Relaxed structures: SnSiGe2

In SnSiGe2, one Sn atom in 8 (site 2 of 2) was replaced by Sc, Ga or Bi. All runs used one cell of 32 atoms, in which the atoms and the lattice relaxed.

SnSiGe2 (R3m), relaxed in PBEsol (GPAW):
{"group": "R3m", "cell": {"a": 4.123, "c": 40.508}, "sites": [["Ge", "3a", 0, 0, 0.0073], ["Ge", "3a", 0, 0, 0.4952], ["Ge", "3a", 0, 0, 0.556], ["Ge", "3a", 0, 0, 0.7511], ["Si", "3a", 0, 0, 0.0665], ["Si", "3a", 0, 0, 0.8107], ["Sn", "3a", 0, 0, 0.247], ["Sn", "3a", 0, 0, 0.3162]]}

Sc substituting for Sn (site 2 of 2) in SnSiGe2 (R3m), 1 in 8, relaxed in PBEsol (GPAW):
{"group": "R3m", "cell": {"a": 8.121, "c": 41.519}, "sites": [["Ge", "3a", 0, 0, 0.2466], ["Ge", "3a", 0, 0, 0.4438], ["Ge", "3a", 0, 0, 0.5038], ["Ge", "3a", 0, 0, 0.9923], ["Ge", "9b", 0.0005, 0.5002, 0.2487], ["Ge", "9b", 0.007, 0.5035, 0.9903], ["Ge", "9b", 0.0287, 0.5144, 0.447], ["Ge", "9b", 0.1675, 0.335, 0.839], ["Sc", "3a", 0, 0, 0.7457], ["Si", "3a", 0, 0, 0.1895], ["Si", "3a", 0, 0, 0.9341], ["Si", "9b", 0.0009, 0.5005, 0.1902], ["Si", "9b", 0.0056, 0.5028, 0.9329], ["Sn", "3a", 0, 0, 0.6785], ["Sn", "9b", 0.0116, 0.5058, 0.7548], ["Sn", "9b", 0.1671, 0.3342, 0.0191]]}

Ga substituting for Sn (site 2 of 2) in SnSiGe2 (R3m), 1 in 8, relaxed in PBEsol (GPAW):
{"group": "R3m", "cell": {"a": 8.17, "c": 40.58}, "sites": [["Ga", "3a", 0, 0, 0.253], ["Ge", "3a", 0, 0, 0.0042], ["Ge", "3a", 0, 0, 0.4926], ["Ge", "3a", 0, 0, 0.7486], ["Ge", "3a", 0, 0, 0.9436], ["Ge", "9b", 0.0001, 0.5001, 0.7486], ["Ge", "9b", 0.0002, 0.5001, 0.0038], ["Ge", "9b", 0.0179, 0.509, 0.9433], ["Ge", "9b", 0.1699, 0.3398, 0.8261], ["Si", "3a", 0, 0, 0.4337], ["Si", "3a", 0, 0, 0.6889], ["Si", "9b", 0.1669, 0.3339, 0.0225], ["Si", "9b", 0.167, 0.334, 0.7671], ["Sn", "3a", 0, 0, 0.1881], ["Sn", "9b", 0.0056, 0.5028, 0.2533], ["Sn", "9b", 0.1677, 0.3354, 0.5177]]}

Bi substituting for Sn (site 2 of 2) in SnSiGe2 (R3m), 1 in 8, relaxed in PBEsol (GPAW):
{"group": "R3m", "cell": {"a": 8.274, "c": 40.647}, "sites": [["Bi", "3a", 0, 0, 0.2522], ["Ge", "3a", 0, 0, 0.0056], ["Ge", "3a", 0, 0, 0.4921], ["Ge", "3a", 0, 0, 0.7487], ["Ge", "3a", 0, 0, 0.9449], ["Ge", "9b", 0.0003, 0.5001, 0.7492], ["Ge", "9b", 0.0005, 0.5002, 0.006], ["Ge", "9b", 0.0054, 0.5027, 0.4921], ["Ge", "9b", 0.1726, 0.3451, 0.2786], ["Si", "3a", 0, 0, 0.433], ["Si", "3a", 0, 0, 0.6893], ["Si", "9b", 0.0005, 0.5002, 0.6897], ["Si", "9b", 0.0007, 0.5004, 0.433], ["Sn", "3a", 0, 0, 0.1797], ["Sn", "9b", 0.0018, 0.5009, 0.1835], ["Sn", "9b", 0.1685, 0.3369, 0.586]]}
